Relaxed structures: PbAl2HfO6

Biaxial strain was applied to PbAl2HfO6 in the (010) plane. Positive strain is tensile. Indices refer to the conventional cell of the ordered crystal (Imm2). The atoms and the rest of the lattice relaxed, so that the only stress is the imposed one.

PbAl2HfO6 (Imm2), -1% biaxial strain in the (010) plane, relaxed in PBE (VASP):
{"group": "Imm2", "cell": {"a": 5.395, "b": 7.602, "c": 5.233}, "sites": [["Al", "4d", 0, 0.2415, 0.5004], ["Hf", "2b", 0, 0.5, 0.9605], ["O", "2a", 0, 0, 0.5611], ["O", "2b", 0, 0.5, 0.3539], ["O", "8e", 0.2229, 0.3061, 0.78], ["Pb", "2a", 0, 0, 0.0038]]}

PbAl2HfO6 (Imm2), -2% biaxial strain in the (010) plane, relaxed in PBE (VASP):
{"group": "Imm2", "cell": {"a": 5.34, "b": 7.69, "c": 5.18}, "sites": [["Al", "4d", 0, 0.2405, 0.4985], ["Hf", "2b", 0, 0.5, 0.0398], ["O", "2a", 0, 0, 0.4409], ["O", "2b", 0, 0.5, 0.6458], ["O", "8e", 0.2237, 0.3059, 0.2205], ["Pb", "2a", 0, 0, 0.9945]]}

PbAl2HfO6 (Imm2), -3% biaxial strain in the (010) plane, relaxed in PBE (VASP):
{"group": "Imm2", "cell": {"a": 5.286, "b": 7.788, "c": 5.128}, "sites": [["Al", "4d", 0, 0.2393, 0.4972], ["Hf", "2b", 0, 0.5, 0.0405], ["O", "2a", 0, 0, 0.4429], ["O", "2b", 0, 0.5, 0.6457], ["O", "8e", 0.2245, 0.3058, 0.2209], ["Pb", "2a", 0, 0, 0.9929]]}

PbAl2HfO6 (Imm2), -3% biaxial strain in the (010) plane, other dimensions held, relaxed in PBE (VASP):
{"group": "Imm2", "cell": {"a": 5.286, "b": 7.524, "c": 5.128}, "sites": [["Al", "4d", 0, 0.2432, 0.5001], ["Hf", "2b", 0, 0.5, 0.9631], ["O", "2a", 0, 0, 0.5571], ["O", "2b", 0, 0.5, 0.3615], ["O", "8e", 0.224, 0.304, 0.7785], ["Pb", "2a", 0, 0, 0.004]]}
